Relaxed structures: InAlSe3

In InAlSe3, one In atom in 6 was replaced by Ti, Zn or Ge. All runs used one cell of 30 atoms, in which the atoms and the lattice relaxed.

InAlSe3 (Cc), relaxed in r2SCAN+D3(BJ):
{"group": "Cc", "cell": {"a": 3.923, "b": 20.299, "c": 6.434, "beta": 90.02}, "sites": [["Al", "4a", 0, 0.3829, 0.4355], ["In", "4a", 0.5, 0.3349, 0.9989], ["Se", "4a", 0.5, 0.2214, 0.7528], ["Se", "4a", 0.5, 0.4364, 0.2938], ["Se", "4a", 0.5, 0.1026, 0.2991]]}

InAlSe3 (Cc), relaxed in rVV10:
{"group": "Cc", "cell": {"a": 4.0, "b": 20.382, "c": 6.553, "beta": 90.03}, "sites": [["Al", "4a", 0.4999, 0.1151, 0.0634], ["In", "4a", 0.5, 0.3362, 0.0038], ["Se", "4a", 0, 0.4012, 0.201], ["Se", "4a", 0, 0.2795, 0.7465], ["Se", "4a", 0, 0.0608, 0.2051]]}

InAlSe3 (Cc), relaxed in HSE06+D3(BJ):
{"group": "Cc", "cell": {"a": 3.893, "b": 19.747, "c": 6.365, "beta": 90.01}, "sites": [["Al", "4a", 0, 0.3844, 0.4358], ["In", "4a", 0.5, 0.3364, 0.9987], ["Se", "4a", 0, 0.2779, 0.2514], ["Se", "4a", 0.5, 0.0993, 0.3007], ["Se", "4a", 0.5, 0.4396, 0.2936]]}

Ti substituting for In in InAlSe3 (Cc), 1 in 6, spin-polarized, relaxed in r2SCAN+D3(BJ):
30
Lattice="-3.9174 -0.0143 6.3967 -7.8334 0.0167 -6.3959 5.8774 -10.0839 0.0229" pbc="T T T"
Se -5.851 -2.022 -5.122
Se -1.96 -8.838 -5.047
Se -3.936 -5.614 -4.757
In -1.955 -6.789 -3.151
Al -5.874 -2.36 -2.797
Se 0.022 -8.044 -1.872
Se -4.035 -7.891 -1.929
Se -7.824 -1.287 -1.859
Se -3.914 -1.29 -1.87
Se -5.874 -4.526 -1.716
Se -1.932 -4.472 -1.593
In -7.843 -3.392 0
In -3.911 -3.376 -0.004
In 0 -3.302 0.045
Al -3.936 -7.754 0.419
Al 3.942 -7.726 0.444
Al 0.002 -7.704 0.458
Se -1.957 -8.824 1.317
Se -5.877 -2.114 1.266
Se -1.982 -2.059 1.297
Se 1.967 -8.748 1.416
Se -3.929 -5.641 1.598
Se 0.031 -5.608 1.643
Ti 1.953 -6.712 3.138
In -1.952 -6.782 3.222
Al -5.868 -2.378 3.612
Al -1.967 -2.354 3.63
Se 0.11 -7.887 4.488
Se -3.929 -1.263 4.523
Se -1.988 -4.478 4.795

Ti substituting for In in InAlSe3 (Cc), 1 in 6, spin-polarized, relaxed in rVV10:
30
Lattice="-3.9942 -0.0116 6.5146 -7.9877 0.0166 -6.5142 5.9953 -10.1229 0.0205" pbc="T T T"
Se -1.996 -8.937 -5.154
Se -5.964 -1.941 -5.217
Se -4.03 -5.662 -4.834
In -1.986 -6.861 -3.182
Al -5.992 -2.325 -2.862
Se -4.152 -7.967 -1.976
Se 0.037 -8.167 -1.904
Se -7.975 -1.237 -1.894
Se -3.989 -1.248 -1.911
Se -5.994 -4.543 -1.797
Se -1.958 -4.476 -1.619
In -8.01 -3.386 0.02
In -3.979 -3.372 0.011
In -0.002 -3.271 0.07
Al -4.018 -7.818 0.416
Al 4.026 -7.795 0.446
Al 0.008 -7.776 0.456
Se -1.998 -8.916 1.315
Se -5.994 -2.062 1.283
Se -2.027 -1.986 1.328
Se 2.011 -8.818 1.453
Se -4.013 -5.679 1.62
Se 0.055 -5.655 1.677
Ti 1.993 -6.737 3.209
In -1.984 -6.837 3.289
Al -5.979 -2.353 3.669
Al -2.007 -2.319 3.695
Se 0.151 -7.96 4.562
Se -4.009 -1.203 4.594
Se -2.036 -4.474 4.886

Ti substituting for In in InAlSe3 (Cc), 1 in 6, spin-polarized, relaxed in HSE06+D3(BJ):
30
Lattice="-3.8842 -0.0115 6.3286 -7.7692 0.0134 -6.3292 5.8284 -9.8182 0.0193" pbc="T T T"
Se -5.804 -1.911 -5.079
Se -1.945 -8.664 -4.991
Se -3.894 -5.452 -4.704
In -1.943 -6.648 -3.111
Al -5.825 -2.269 -2.77
Se 0.02 -7.896 -1.86
Se -4.001 -7.761 -1.921
Se -3.879 -1.194 -1.852
Se -7.763 -1.189 -1.844
Se -5.826 -4.416 -1.681
Se -1.918 -4.37 -1.573
In -7.778 -3.27 -0.003
In -3.878 -3.262 -0.004
In 0 -3.185 0.038
Al -3.904 -7.571 0.41
Al 3.908 -7.549 0.433
Al 0.003 -7.527 0.452
Se -5.827 -1.99 1.237
Se -1.942 -8.648 1.305
Se -1.966 -1.941 1.267
Se 1.951 -8.582 1.403
Se -3.896 -5.48 1.597
Se 0.024 -5.44 1.63
Ti 1.937 -6.548 3.094
In -1.933 -6.639 3.193
Al -5.819 -2.288 3.565
Al -1.95 -2.266 3.583
Se 0.106 -7.758 4.427
Se -3.895 -1.17 4.472
Se -1.968 -4.373 4.749

Zn substituting for In in InAlSe3 (Cc), 1 in 6, relaxed in r2SCAN+D3(BJ):
30
Lattice="-3.8988 0.0087 6.4278 -7.7991 -0.034 -6.4287 5.8278 -9.9539 -0.0269" pbc="T T T"
Se -5.831 -2.042 -5.17
Se -1.967 -8.759 -5.106
Se -3.988 -5.589 -4.812
In -2.007 -6.714 -3.216
Al -5.85 -2.337 -2.83
Se -4 -7.921 -1.962
Se -0.012 -7.945 -1.931
Se -7.801 -1.25 -1.896
Se -3.912 -1.219 -1.903
Se -5.849 -4.463 -1.681
Se -1.951 -4.41 -1.654
In -7.771 -3.369 -0.011
In -3.935 -3.304 -0.033
In -0.002 -3.312 0.029
Al -3.926 -7.667 0.373
Al 0.007 -7.652 0.412
Al 3.873 -7.644 0.392
Se -1.964 -8.732 1.305
Se -5.86 -1.999 1.27
Se -1.974 -2.009 1.265
Se 1.942 -8.71 1.367
Se -3.917 -5.558 1.573
Se 0.065 -5.558 1.615
In -1.929 -6.694 3.205
Zn 1.927 -6.747 3.232
Al -5.853 -2.28 3.607
Al -1.96 -2.278 3.607
Se 0.062 -7.883 4.478
Se -3.908 -1.213 4.556
Se -1.964 -4.4 4.767

Zn substituting for In in InAlSe3 (Cc), 1 in 6, relaxed in rVV10:
30
Lattice="-3.9838 0.0044 6.5453 -7.9746 -0.0084 -6.5497 5.9758 -9.9993 -0.0079" pbc="T T T"
Se -5.952 -1.963 -5.267
Se -1.998 -8.827 -5.205
Se -4.081 -5.616 -4.894
In -2.036 -6.738 -3.262
Al -5.978 -2.29 -2.892
Se -4.055 -8.021 -1.996
Se 0.001 -8.03 -1.966
Se -7.963 -1.188 -1.929
Se -3.998 -1.163 -1.937
Se -5.97 -4.452 -1.724
Se -1.986 -4.39 -1.686
In -7.935 -3.369 0.007
In -4.02 -3.287 -0.009
In -0.005 -3.312 0.072
Al -3.996 -7.727 0.373
Al 0.019 -7.712 0.412
Al 3.97 -7.717 0.406
Se -1.994 -8.809 1.327
Se -5.987 -1.923 1.294
Se -2.016 -1.932 1.295
Se 1.99 -8.79 1.407
Se -3.989 -5.592 1.594
Se 0.096 -5.602 1.655
In -1.952 -6.731 3.28
Zn 1.983 -6.833 3.411
Al -5.976 -2.234 3.669
Al -1.997 -2.236 3.673
Se 0.056 -8.002 4.575
Se -3.987 -1.163 4.648
Se -2.008 -4.393 4.85

Ge substituting for In in InAlSe3 (Cc), 1 in 6, spin-polarized, relaxed in r2SCAN+D3(BJ):
30
Lattice="-3.9082 -0.0336 6.4182 -7.8125 0.0371 -6.4158 5.8633 -10.1284 0.0522" pbc="T T T"
Se -1.951 -8.825 -5.068
Se -5.844 -2.057 -5.092
Se -3.923 -5.609 -4.795
In -1.965 -6.747 -3.187
Al -5.857 -2.382 -2.757
Se -3.954 -8.052 -1.932
Se 0.014 -8.03 -1.905
Se -7.809 -1.275 -1.853
Se -3.913 -1.262 -1.843
Se -5.854 -4.507 -1.596
Se -1.959 -4.475 -1.598
In -7.784 -3.355 0.034
In -3.936 -3.34 0.032
In -0.005 -3.351 0.056
Al -3.926 -7.756 0.421
Al -0.01 -7.722 0.43
Al 3.941 -7.734 0.428
Se -1.958 -8.84 1.315
Se -1.97 -2.082 1.328
Se -5.861 -2.046 1.339
Se 1.961 -8.798 1.393
Se -3.911 -5.646 1.599
Se 0.026 -5.637 1.63
Ge 1.963 -6.904 3.229
In -1.935 -6.777 3.22
Al -5.862 -2.379 3.667
Al -1.956 -2.397 3.663
Se 0.046 -8.084 4.494
Se -3.904 -1.312 4.592
Se -1.955 -4.52 4.826

Ge substituting for In in InAlSe3 (Cc), 1 in 6, spin-polarized, relaxed in rVV10:
30
Lattice="-3.9906 -0.0438 6.5436 -7.9698 0.0489 -6.5366 5.9845 -10.1576 0.0677" pbc="T T T"
Se -1.985 -8.899 -5.169
Se -5.966 -1.974 -5.179
Se -3.993 -5.632 -4.888
In -2.002 -6.798 -3.223
Al -5.976 -2.327 -2.809
Se -4.021 -8.157 -1.954
Se 0.017 -8.124 -1.934
Se -7.971 -1.212 -1.88
Se -3.99 -1.199 -1.87
Se -5.977 -4.488 -1.63
Se -2.004 -4.464 -1.628
In -7.949 -3.34 0.068
In -4.016 -3.331 0.066
In -0.012 -3.333 0.083
Al -3.996 -7.826 0.429
Al -0.002 -7.789 0.438
Al 4.017 -7.803 0.436
Se -1.988 -8.928 1.347
Se 2.004 -8.892 1.41
Se -5.983 -1.979 1.377
Se -2.015 -2.008 1.366
Se -3.987 -5.687 1.638
Se 0.021 -5.67 1.658
Ge 2.003 -6.938 3.318
In -1.968 -6.838 3.315
Al -2 -2.365 3.735
Al -5.986 -2.346 3.741
Se 0.04 -8.198 4.599
Se -3.988 -1.265 4.687
Se -1.998 -4.518 4.924
